Computed properties of BiSb5Te9 (P3m1)

The starting structure is that of Sb2Te3 (R-3m), with 1/6 of the Sb replaced by Bi in one ordered arrangement.

We optimised the atoms and lattice with plane-wave r2SCAN+D3(BJ) in VASP, keeping the symmetry. For comparison we relaxed it with the machine-learned potential PET-OMAD-S+D3(BJ).

Computing times, on virtual CPUs of a shared Intel Xeon server
Method | k-points | One run
r2SCAN+D3(BJ) (VASP) | 7×7×1 | not given
r2SCAN+D3(BJ) (GPAW) | 7×7×1 | 7 min on 8 CPUs
r2SCAN+rVV10 (VASP) | 7×7×1 | not given
PET-OMAD-S+D3(BJ) | n/a | under 1 s on 1 CPU
One run is the wall time to compute the 15-atom cell from scratch, at fixed geometry with those k-points, plus any analysis of its bands, orbitals and charges, which differs between methods.

Property | r2SCAN+D3(BJ) | PET-OMAD-S+D3(BJ)
Formation energy (eV/atom) | −0.155 | −0.137
Bulk modulus (GPa) | n/a | 47

At 0 K, PET-OMAD-S+D3(BJ) finds no imaginary vibration in a supercell of 60 atoms.

The crystal is trigonal (P3m1). Its primitive cell in extended XYZ format, in Å:
15
Lattice="2.1493 -3.7228 0 -4.2987 0 0 0 0 -30.9711" pbc="T T T"
Sb 0 0 -12.308
Sb 0 0 -18.63
Sb 0 -2.482 -2.064
Sb 0 -2.482 -8.38
Sb -2.149 -1.241 -22.557
Te 0 0 -6.689
Te 0 0 -24.246
Te 0 0 -0.099
Te 0 -2.482 -27.221
Te 0 -2.482 -13.999
Te 0 -2.482 -20.591
Te -2.149 -1.241 -16.938
Te -2.149 -1.241 -3.747
Te -2.149 -1.241 -10.343
Bi -2.149 -1.241 -28.987

Bi has 6 Te at 3.05 to 3.24 Å; Sb has 6 Te at 3.00 to 3.17 Å.